Relaxed structures: Cd8S3Se3Te2

One point defect at a time was put into Cd8S3Se3Te2: S vacancy (site 1 of 2); Se-on-S antisite (site 2 of 2); S-on-Te antisite (site 2 of 2). The perfect cell has 32 atoms. Its lattice was held, and the atoms relaxed.

Cd8S3Se3Te2 (Pm), relaxed in HSE06:
{"group": "Pm", "cell": {"a": 6.124, "b": 8.711, "c": 8.71, "beta": 90.0}, "sites": [["Cd", "1a", 0.4998, 0, 0.7566], ["Cd", "1a", 0.523, 0, 0.2425], ["Cd", "1b", 0.4552, 0.5, 0.7515], ["Cd", "1b", 0.4732, 0.5, 0.2493], ["Cd", "2c", 0.0062, 0.2321, 0.992], ["Cd", "2c", 0.0174, 0.2373, 0.508], ["S", "1a", 0.7502, 0, 0.9946], ["S", "2c", 0.2513, 0.2402, 0.7526], ["Se", "1a", 0.7483, 0, 0.5045], ["Se", "2c", 0.2493, 0.2389, 0.2476], ["Te", "1b", 0.7505, 0.5, 0.5046], ["Te", "1b", 0.7514, 0.5, 0.9959]]}

Cd8S3Se3Te2 (Pm), relaxed in r2SCAN+D4:
{"group": "Pm", "cell": {"a": 6.083, "b": 8.67, "c": 8.669, "beta": 90.02}, "sites": [["Cd", "1a", 0.5001, 0, 0.7567], ["Cd", "1a", 0.5249, 0, 0.2423], ["Cd", "1b", 0.4533, 0.5, 0.7515], ["Cd", "1b", 0.4712, 0.5, 0.2493], ["Cd", "2c", 0.0065, 0.2319, 0.9919], ["Cd", "2c", 0.018, 0.2371, 0.508], ["S", "1a", 0.75, 0, 0.9943], ["S", "2c", 0.2517, 0.2397, 0.7527], ["Se", "1a", 0.7478, 0, 0.5049], ["Se", "2c", 0.2492, 0.238, 0.2475], ["Te", "1b", 0.7504, 0.5, 0.5046], ["Te", "1b", 0.7515, 0.5, 0.996]]}

A neutral S vacancy (site 1 of 2) in Cd8S3Se3Te2 (Pm), 32-atom cell, relaxed in HSE06:
31
Lattice="-6.1244 8.7106 0.0002 -6.1244 -8.7106 0.0002 6.1242 0 8.71" pbc="T T T"
Cd -6.315 -7.198 0.073
Cd -6.315 7.198 0.073
Cd -2.63 0 1.93
Cd -3.214 -4.361 2.109
Se -4.491 -2.015 2.148
Cd -9.046 0 2.088
Se -4.491 2.015 2.148
Cd -3.214 4.361 2.109
Se -4.598 -6.631 2.152
Se -4.598 6.631 2.152
Te -1.56 -4.399 4.399
Cd 0.081 -2.128 4.401
Se -7.598 0 4.359
Se -1.506 0 4.388
Cd 0.081 2.128 4.401
Te -1.56 4.399 4.399
Cd -5.924 -2.091 4.456
Cd -5.924 2.091 4.456
Cd 2.742 0 6.125
Cd -3.314 -4.269 6.63
S 1.512 -2.144 6.568
Cd -3.077 0 6.58
S 1.512 2.144 6.568
Cd -3.314 4.269 6.63
S -4.648 -2.046 6.675
S -4.648 2.046 6.675
Te -1.422 -4.538 8.684
Cd 0.031 -2.073 8.706
S -1.498 0 8.657
Cd 0.031 2.073 8.706
Te -1.422 4.538 8.684

A neutral S vacancy (site 1 of 2) in Cd8S3Se3Te2 (Pm), 32-atom cell, relaxed in PBEsol:
31
Lattice="-6.056 8.6189 0.0003 -6.056 -8.6189 0.0003 6.0555 0 8.6208" pbc="T T T"
Cd -6.014 -2.044 0.021
Cd -6.014 2.044 0.021
Cd -6.267 -7.128 0.086
Cd -6.267 7.128 0.086
Cd -2.468 0 1.77
Se -4.562 -6.562 2.131
Cd -3.197 -4.304 2.083
Se -4.404 -1.952 2.13
Cd -8.947 0 2.063
Se -4.404 1.952 2.13
Cd -3.197 4.304 2.083
Se -4.562 6.562 2.131
Se -7.507 0 4.306
Se -1.521 0 4.314
Te -1.552 -4.36 4.355
Cd -5.84 -2.068 4.404
Cd 0.066 -2.096 4.372
Cd -5.84 2.068 4.404
Cd 0.066 2.096 4.372
Te -1.552 4.36 4.355
Cd 2.705 0 6.056
S 1.489 -2.128 6.511
Cd -3.045 0 6.504
S 1.489 2.128 6.511
Cd -3.29 -4.218 6.571
S -4.619 -2.015 6.635
S -4.619 2.015 6.635
Cd -3.29 4.218 6.571
Te -1.398 -4.489 8.599
S -1.486 0 8.562
Te -1.398 4.489 8.599

A neutral S vacancy (site 1 of 2) in Cd8S3Se3Te2 (Pm), 32-atom cell, relaxed in r2SCAN:
31
Lattice="-6.1072 8.7022 0.0003 -6.1072 -8.7022 0.0003 6.1068 0 8.7044" pbc="T T T"
Cd -6.066 -2.066 0.017
Cd -6.066 2.066 0.017
Cd -6.319 -7.198 0.086
Cd -6.319 7.198 0.086
Cd -2.519 0 1.818
Cd -3.224 -4.351 2.106
Se -4.451 -1.983 2.149
Cd -9.018 0 2.085
Se -4.451 1.983 2.149
Cd -3.224 4.351 2.106
Se -4.596 -6.63 2.153
Se -4.596 6.63 2.153
Te -1.562 -4.402 4.398
Cd -5.89 -2.086 4.447
Cd 0.068 -2.119 4.408
Se -7.571 0 4.353
Se -1.524 0 4.363
Cd -5.89 2.086 4.447
Cd 0.068 2.119 4.408
Te -1.562 4.402 4.398
Cd 2.728 0 6.109
Cd -3.317 -4.259 6.633
S 1.505 -2.142 6.572
Cd -3.066 0 6.568
S 1.505 2.142 6.572
Cd -3.317 4.259 6.633
S -4.651 -2.034 6.692
S -4.651 2.034 6.692
S -1.495 0 8.647
Te -1.416 -4.529 8.683
Te -1.416 4.529 8.683

A neutral S vacancy (site 1 of 2) in Cd8S3Se3Te2 (Pm), 32-atom cell, relaxed in r2SCAN+D4:
31
Lattice="-6.0827 8.6701 0.0012 -6.0827 -8.6701 0.0012 6.0809 0 8.668" pbc="T T T"
Cd -6.041 -2.057 0.022
Cd -6.041 2.057 0.022
Cd -6.305 -7.172 0.078
Cd -6.305 7.172 0.078
Cd -2.49 0 1.777
Se -4.585 -6.608 2.139
Cd -3.218 -4.336 2.097
Se -4.425 -1.967 2.141
Cd -8.983 0 2.081
Se -4.425 1.967 2.141
Cd -3.218 4.336 2.097
Se -4.585 6.608 2.139
Se -7.537 0 4.34
Se -1.528 0 4.335
Te -1.558 -4.387 4.382
Cd -5.861 -2.08 4.426
Cd 0.068 -2.108 4.394
Cd -5.861 2.08 4.426
Cd 0.068 2.108 4.394
Te -1.558 4.387 4.382
Cd 2.736 0 6.108
S 1.501 -2.133 6.55
Cd -3.053 0 6.537
S 1.501 2.133 6.55
Cd -3.31 -4.241 6.61
Cd -3.31 4.241 6.61
S -4.638 -2.024 6.672
S -4.638 2.024 6.672
Te -1.409 -4.512 8.649
S -1.493 0 8.611
Te -1.409 4.512 8.649

A neutral Se-on-S antisite (site 2 of 2) in Cd8S3Se3Te2 (Pm), 32-atom cell, relaxed in HSE06:
32
Lattice="-6.1244 8.7106 0.0002 -6.1244 -8.7106 0.0002 6.1242 0 8.71" pbc="T T T"
Cd -6.132 6.692 0.001
Se -4.594 -2.082 2.132
Cd -9.052 0.006 2.105
Cd -2.931 0.007 2.119
Se -4.598 -6.629 2.156
Cd -3.232 -4.359 2.173
Se -4.598 2.083 2.16
Cd -3.233 4.354 2.167
Se -4.594 6.631 2.18
Te -1.515 -4.362 4.381
Cd -6.065 -2.067 4.353
Cd 0.104 -2.066 4.436
Se -7.681 0.015 4.385
Se -1.529 0.009 4.384
Cd -6.011 2.063 4.425
Cd 0.115 2.072 4.419
Te -1.542 4.343 4.389
Cd -3.293 -4.439 6.544
Cd -3.339 4.367 6.545
Se -4.581 -2.097 6.555
S 1.537 -2.093 6.556
Cd 3.067 -0.018 6.591
Cd -3.017 0.071 6.591
S -4.587 2.113 6.557
S 1.535 2.06 6.555
Cd 0.043 -6.693 8.644
Cd 0.033 -2.019 8.63
Cd 0.048 2.029 8.649
Te -1.51 -4.361 8.687
S -1.516 0.012 8.674
S 4.579 0.014 8.674
Te -1.534 4.345 8.679

A neutral Se-on-S antisite (site 2 of 2) in Cd8S3Se3Te2 (Pm), 32-atom cell, relaxed in PBEsol:
32
Lattice="-6.056 8.6189 0.0003 -6.056 -8.6189 0.0003 6.0555 0 8.6208" pbc="T T T"
Cd -6.064 6.623 0.002
Se -4.548 -6.562 2.133
Se -4.543 -2.056 2.108
Cd -8.945 0.007 2.081
Cd -2.892 0.008 2.095
Se -4.548 2.058 2.138
Cd -3.2 4.308 2.145
Cd -3.2 -4.313 2.151
Se -4.543 6.565 2.159
Te -1.498 -4.316 4.337
Cd -5.996 -2.046 4.308
Se -7.598 0.016 4.342
Se -1.515 0.008 4.34
Te -1.525 4.296 4.347
Cd 0.105 -2.044 4.393
Cd -5.941 2.041 4.382
Cd 0.117 2.05 4.376
Cd -3.263 -4.395 6.477
Se -4.527 -2.073 6.488
S 1.522 -2.069 6.49
Cd 3.034 -0.019 6.525
Cd -2.982 0.073 6.526
S 1.518 2.034 6.489
S -4.535 2.09 6.491
Cd -3.311 4.322 6.479
Cd 0.032 -1.996 8.539
Cd 0.043 -6.624 8.554
Te -1.492 -4.315 8.597
S -1.5 0.012 8.584
S 4.527 0.015 8.583
Cd 0.049 2.006 8.558
Te -1.517 4.298 8.588

A neutral Se-on-S antisite (site 2 of 2) in Cd8S3Se3Te2 (Pm), 32-atom cell, relaxed in r2SCAN:
32
Lattice="-6.1072 8.7022 0.0003 -6.1072 -8.7022 0.0003 6.1068 0 8.7044" pbc="T T T"
Cd -6.113 6.686 0.002
Se -4.581 -2.075 2.13
Cd -9.021 0.007 2.104
Cd -2.916 0.007 2.119
Se -4.586 -6.627 2.154
Cd -3.23 -4.354 2.172
Se -4.586 2.076 2.158
Cd -3.23 4.35 2.165
Se -4.581 6.629 2.179
Cd -6.046 -2.065 4.349
Te -1.511 -4.358 4.379
Cd 0.106 -2.063 4.433
Se -7.661 0.015 4.384
Se -1.526 0.009 4.382
Cd -5.991 2.059 4.422
Cd 0.118 2.069 4.416
Te -1.539 4.338 4.388
Cd -3.293 -4.433 6.54
Cd -3.34 4.364 6.541
Se -4.567 -2.089 6.551
S 1.534 -2.087 6.552
Cd 3.062 -0.018 6.588
Cd -3.005 0.073 6.588
S -4.574 2.108 6.553
S 1.531 2.054 6.552
Cd 0.045 -6.69 8.638
Cd 0.034 -2.016 8.624
Cd 0.05 2.026 8.643
Te -1.505 -4.358 8.681
S -1.512 0.012 8.668
S 4.565 0.014 8.668
Te -1.531 4.34 8.672

A neutral Se-on-S antisite (site 2 of 2) in Cd8S3Se3Te2 (Pm), 32-atom cell, relaxed in r2SCAN+D4:
32
Lattice="-6.0827 8.6701 0.0012 -6.0827 -8.6701 0.0012 6.0809 0 8.668" pbc="T T T"
Cd -6.089 6.661 0.003
Se -4.568 -6.606 2.146
Se -4.563 -2.065 2.121
Cd -8.98 0.006 2.095
Cd -2.9 0.007 2.11
Cd -3.223 -4.338 2.165
Se -4.568 2.066 2.15
Cd -3.223 4.333 2.157
Se -4.563 6.607 2.171
Cd -6.022 -2.057 4.332
Te -1.505 -4.342 4.361
Cd 0.105 -2.055 4.415
Se -7.633 0.015 4.369
Se -1.521 0.009 4.366
Cd -5.967 2.051 4.405
Cd 0.118 2.061 4.398
Te -1.533 4.321 4.37
Cd -3.282 -4.417 6.513
Se -4.548 -2.081 6.525
S 1.528 -2.079 6.525
S 1.525 2.045 6.525
S -4.556 2.1 6.528
Cd -3.33 4.348 6.515
Cd 3.048 -0.019 6.561
Cd -2.994 0.074 6.562
Cd 0.043 -6.665 8.602
Te -1.5 -4.341 8.647
Cd 0.032 -2.008 8.588
S -1.507 0.012 8.632
S 4.546 0.014 8.63
Cd 0.049 2.019 8.607
Te -1.526 4.323 8.638

A neutral S-on-Te antisite (site 2 of 2) in Cd8S3Se3Te2 (Pm), 32-atom cell, relaxed in HSE06:
32
Lattice="-6.1244 8.7106 0.0002 -6.1244 -8.7106 0.0002 6.1242 0 8.71" pbc="T T T"
Te -7.651 4.355 0.01
Cd -9.072 -0.018 2.118
Cd -2.947 0.018 2.118
Se -4.553 -6.591 2.181
Se -4.553 -2.12 2.181
Se -4.642 2.106 2.186
Cd -3.224 4.355 2.151
Se -4.642 6.605 2.186
Cd -3.071 -4.355 2.345
S -1.534 -4.355 4.407
Cd -0.028 -2.24 4.427
Cd -6.019 -2.037 4.421
Se -7.662 0.05 4.391
Se -1.538 -0.05 4.391
Cd 0.105 2.037 4.421
Cd -6.152 2.24 4.427
Te -1.526 4.355 4.397
Cd -3.202 -4.355 6.393
S -4.546 -2.118 6.527
S 1.493 -2.12 6.526
S -4.631 2.12 6.526
S 1.578 2.118 6.527
Cd -3.082 0.024 6.574
Cd 3.042 -0.024 6.574
Cd -3.333 4.355 6.57
Te -1.525 -4.355 8.635
Cd 0.06 2.034 8.617
Cd 0.06 6.676 8.617
Cd 0.055 -6.682 8.664
Cd 0.055 -2.029 8.664
S -1.529 0.002 8.662
S 4.595 -0.002 8.662

A neutral S-on-Te antisite (site 2 of 2) in Cd8S3Se3Te2 (Pm), 32-atom cell, relaxed in PBEsol:
32
Lattice="-6.056 8.6189 0.0003 -6.056 -8.6189 0.0003 6.0555 0 8.6208" pbc="T T T"
Te -7.566 4.309 0.01
Cd -8.965 -0.02 2.093
Cd -2.909 0.02 2.093
Cd -3.192 4.309 2.13
Se -4.502 -6.522 2.158
Se -4.502 -2.097 2.158
Se -4.594 2.08 2.164
Se -4.594 6.539 2.164
Cd -3.036 -4.309 2.326
Se -1.523 -0.05 4.346
Se -7.579 0.05 4.347
S -1.516 -4.309 4.367
Cd -0.028 -2.22 4.384
Cd -5.95 -2.015 4.377
Cd 0.106 2.015 4.377
Cd -6.084 2.22 4.384
Te -1.51 4.309 4.355
Cd -3.173 -4.309 6.327
S -4.492 -2.095 6.46
S 1.476 -2.095 6.458
Cd -3.049 0.026 6.509
Cd 3.007 -0.026 6.509
S -4.58 2.095 6.459
S 1.564 2.095 6.46
Cd -3.304 4.309 6.505
Te -1.508 -4.309 8.547
Cd 0.061 2.011 8.524
Cd 0.061 6.608 8.524
Cd 0.056 -6.613 8.576
Cd 0.056 -2.005 8.576
S -1.513 0.003 8.571
S 4.543 -0.003 8.57

A neutral S-on-Te antisite (site 2 of 2) in Cd8S3Se3Te2 (Pm), 32-atom cell, relaxed in r2SCAN:
32
Lattice="-6.1072 8.7022 0.0003 -6.1072 -8.7022 0.0003 6.1068 0 8.7044" pbc="T T T"
Te -7.63 4.351 0.012
Cd -9.041 -0.021 2.117
Cd -2.934 0.021 2.116
Cd -3.219 4.351 2.149
Se -4.539 -6.587 2.18
Se -4.539 -2.115 2.18
Se -4.631 2.1 2.186
Se -4.631 6.602 2.186
Cd -3.067 -4.351 2.347
S -1.53 -4.351 4.406
Cd -0.028 -2.241 4.424
Cd -6.002 -2.031 4.417
Se -1.535 -0.053 4.39
Se -7.643 0.053 4.39
Cd 0.105 2.031 4.417
Cd -6.135 2.241 4.424
Te -1.522 4.351 4.396
Cd -3.202 -4.351 6.384
S -4.531 -2.114 6.522
S 1.488 -2.114 6.521
S -4.619 2.114 6.521
S 1.576 2.114 6.522
Cd -3.073 0.026 6.572
Cd 3.035 -0.026 6.572
Cd -3.332 4.351 6.567
Te -1.522 -4.351 8.625
Cd 0.063 2.03 8.61
Cd 0.063 6.672 8.61
Cd 0.058 -6.677 8.66
Cd 0.058 -2.025 8.66
S -1.526 0.002 8.656
S 4.581 -0.002 8.655

A neutral S-on-Te antisite (site 2 of 2) in Cd8S3Se3Te2 (Pm), 32-atom cell, relaxed in r2SCAN+D4:
32
Lattice="-6.0827 8.6701 0.0012 -6.0827 -8.6701 0.0012 6.0809 0 8.668" pbc="T T T"
Te -7.598 4.335 0.014
Cd -9.002 -0.022 2.108
Cd -2.919 0.022 2.107
Cd -3.21 4.335 2.139
Se -4.521 -6.564 2.172
Se -4.521 -2.106 2.172
Se -4.614 2.09 2.179
Se -4.614 6.58 2.179
Cd -3.058 -4.335 2.339
S -1.524 -4.335 4.389
Cd -0.029 -2.235 4.406
Cd -5.979 -2.023 4.401
Se -1.531 -0.054 4.373
Se -7.613 0.054 4.374
Cd 0.104 2.023 4.399
Cd -6.111 2.235 4.408
Te -1.516 4.335 4.378
Cd -3.193 -4.335 6.358
S -4.512 -2.106 6.496
S 1.482 -2.106 6.493
Cd -3.062 0.028 6.546
Cd 3.021 -0.028 6.545
S -4.601 2.106 6.495
S 1.571 2.106 6.495
Cd -3.321 4.335 6.542
Cd 0.057 -6.653 8.626
Te -1.516 -4.335 8.59
Cd 0.057 -2.017 8.626
S -1.521 0.002 8.619
S 4.562 -0.002 8.618
Cd 0.062 2.023 8.573
Cd 0.062 6.647 8.573
